Relaxed structures: ScGe2SbS5

In a sheet of ScGe2SbS5, every Sc atom was replaced by Ga or In. Each began in the structure of ScGe2SbS5, and the atoms and the in-plane lattice relaxed within its symmetry.

A sheet of ScGe2SbS5, relaxed in r2SCAN (VASP):
9
Lattice="3.8179 0 0 -1.9089 3.3064 0 0 0 25.5447" pbc="T T F"
S 0 2.204 6.573
Sb 0 0 8.022
S 1.909 1.102 9.89
Ge 0 2.204 11.416
S 0 0 13.001
Ge 1.909 1.102 14.537
S 0 2.204 16.131
Sc 0 0 17.831
S 1.909 1.102 18.99

A sheet of ScGe2SbS5, relaxed in PBEsol (GPAW):
9
Lattice="3.7734 0 0 -1.8867 3.2678 0 0 0 25.5447" pbc="T T F"
S 0 2.179 6.611
Sb 0 0 8.073
S 1.887 1.089 9.928
Ge 0 2.179 11.436
S 0 0 13.007
Ge 1.887 1.089 14.524
S 0 2.179 16.102
Sc 0 0 17.773
S 1.887 1.089 18.937

A sheet of ScGe2SbS5, relaxed in LAK (VASP):
9
Lattice="3.8839 0 0 -1.9419 3.3635 0 0 0 25.5447" pbc="T T F"
S 0 2.242 6.458
Sb 0 0 7.889
S 1.942 1.121 9.805
Ge 0 2.242 11.375
S 0 0 13.003
Ge 1.942 1.121 14.591
S 0 2.242 16.237
Sc 0 0 17.953
S 1.942 1.121 19.08

A sheet of GaGe2SbS5, unstable to distortion according to a learned potential, relaxed in PBEsol (GPAW):
9
Lattice="3.7232 0 0 -1.8616 3.2244 0 0 0 25.3394" pbc="T T F"
S 0 2.15 6.491
Sb 0 0 7.983
S 1.862 1.075 9.853
Ge 0 2.15 11.389
S 0 0 12.947
Ge 1.862 1.075 14.503
S 0 2.15 15.989
Ga 0 0 17.648
S 1.862 1.075 18.717

A sheet of GaGe2SbS5, unstable to distortion according to a learned potential, relaxed in PBE (CP2K):
9
Lattice="3.7906 0 0 -1.8953 3.2828 0 0 0 25.3394" pbc="T T F"
S 0 2.189 6.356
Sb 0 0 7.871
S 1.895 1.094 9.772
Ge 0 2.189 11.34
S 0 0 12.933
Ge 1.895 1.094 14.542
S 0 2.189 16.071
Ga 0 0 17.788
S 1.895 1.094 18.846

A sheet of InGe2SbS5, unstable to distortion according to a learned potential, relaxed in PBEsol (GPAW):
9
Lattice="3.8044 0 0 -1.9022 3.2947 0 0 0 25.5472" pbc="T T F"
S 0 2.196 6.656
Sb 0 0 8.107
S 1.902 1.098 9.941
Ge 0 2.196 11.45
S 0 0 12.992
Ge 1.902 1.098 14.518
S 0 2.196 16.016
In 0 0 17.792
S 1.902 1.098 19.008

A sheet of InGe2SbS5, unstable to distortion according to a learned potential, relaxed in LAK (VASP):
9
Lattice="3.9106 0 0 -1.9553 3.3867 0 0 0 25.5472" pbc="T T F"
S 0 2.258 6.481
Sb 0 0 7.901
S 1.955 1.129 9.804
Ge 0 2.258 11.375
S 0 0 12.987
Ge 1.955 1.129 14.586
S 0 2.258 16.174
In 0 0 18
S 1.955 1.129 19.171

A sheet of InGe2SbS5, unstable to distortion according to a learned potential, relaxed in PBE (CP2K):
9
Lattice="3.8809 0 0 -1.9404 3.3609 0 0 0 25.5472" pbc="T T F"
S 0 2.241 6.544
Sb 0 0 8.013
S 1.94 1.12 9.881
Ge 0 2.241 11.415
S 0 0 12.99
Ge 1.94 1.12 14.552
S 0 2.241 16.084
In 0 0 17.889
S 1.94 1.12 19.111

A sheet of GaGe2SbS5, held on the lattice of ScGe2SbS5, relaxed in r2SCAN (VASP):
9
Lattice="3.8178 0 0 -1.9089 3.3063 0 0 0 25.5447" pbc="T T F"
S 0 2.204 6.629
Sb 0 0 8.082
S 1.909 1.102 9.942
Ge 0 2.204 11.482
S 0 0 13.036
Ge 1.909 1.102 14.6
S 0 2.204 16.077
Ga 0 0 17.768
S 1.909 1.102 18.775

A sheet of GaGe2SbS5, held on the lattice of ScGe2SbS5, relaxed in PBEsol (GPAW):
9
Lattice="3.7733 0 0 -1.8866 3.2678 0 0 0 25.5447" pbc="T T F"
S 0 2.179 6.67
Sb 0 0 8.137
S 1.887 1.089 9.983
Ge 0 2.179 11.503
S 0 0 13.042
Ge 1.887 1.089 14.582
S 0 2.179 16.041
Ga 0 0 17.694
S 1.887 1.089 18.739

A sheet of GaGe2SbS5, held on the lattice of ScGe2SbS5, relaxed in PBE (CP2K):
9
Lattice="3.844 0 0 -1.922 3.329 0 0 0 25.5447" pbc="T T F"
S 0 2.219 6.547
Sb 0 0 8.036
S 1.922 1.11 9.915
Ge 0 2.219 11.463
S 0 0 13.033
Ge 1.922 1.11 14.618
S 0 2.219 16.114
Ga 0 0 17.813
S 1.922 1.11 18.852
